Relaxed structures: Nb4CN2

In Nb4CN2, every Nb atom was replaced by Ti, Hf or Ta. Each began in the structure of Nb4CN2, and the atoms and the lattice relaxed within its symmetry.

Ti4CN2 (I4/mmm), relaxed in r2SCAN (VASP):
{"group": "I4/mmm", "cell": {"a": 4.239, "c": 8.602}, "sites": [["C", "2a", 0, 0, 0], ["N", "4d", 0, 0.5, 0.25], ["Ti", "4c", 0, 0.5, 0], ["Ti", "4e", 0, 0, 0.2358]]}

Ti4CN2 (I4/mmm), relaxed in PBE (VASP):
{"group": "I4/mmm", "cell": {"a": 4.248, "c": 8.616}, "sites": [["C", "2a", 0, 0, 0], ["N", "4d", 0, 0.5, 0.25], ["Ti", "4c", 0, 0.5, 0], ["Ti", "4e", 0, 0, 0.2356]]}

Hf4CN2 (I4/mmm), relaxed in r2SCAN (VASP):
{"group": "I4/mmm", "cell": {"a": 4.522, "c": 9.218}, "sites": [["C", "2a", 0, 0, 0], ["Hf", "4c", 0, 0.5, 0], ["Hf", "4e", 0, 0, 0.2385], ["N", "4d", 0, 0.5, 0.25]]}

Hf4CN2 (I4/mmm), relaxed in PBE (VASP):
{"group": "I4/mmm", "cell": {"a": 4.544, "c": 9.25}, "sites": [["C", "2a", 0, 0, 0], ["Hf", "4c", 0, 0.5, 0], ["Hf", "4e", 0, 0, 0.2383], ["N", "4d", 0, 0.5, 0.25]]}

Ta4CN2 (I4/mmm), relaxed in PBE (VASP):
{"group": "I4/mmm", "cell": {"a": 4.423, "c": 8.691}, "sites": [["C", "2a", 0, 0, 0], ["N", "4d", 0, 0.5, 0.25], ["Ta", "4c", 0, 0.5, 0], ["Ta", "4e", 0, 0, 0.2472]]}

Hf4CN2 (I4/mmm), held on the lattice of Nb4CN2, relaxed in r2SCAN (VASP):
{"group": "I4/mmm", "cell": {"a": 4.421, "c": 8.704}, "sites": [["C", "2a", 0, 0, 0], ["Hf", "4c", 0, 0.5, 0], ["Hf", "4e", 0, 0, 0.2447], ["N", "4d", 0, 0.5, 0.25]]}

Hf4CN2 (I4/mmm), held on the lattice of Nb4CN2, relaxed in PBE (VASP):
{"group": "I4/mmm", "cell": {"a": 4.426, "c": 8.732}, "sites": [["C", "2a", 0, 0, 0], ["Hf", "4c", 0, 0.5, 0], ["Hf", "4e", 0, 0, 0.2448], ["N", "4d", 0, 0.5, 0.25]]}
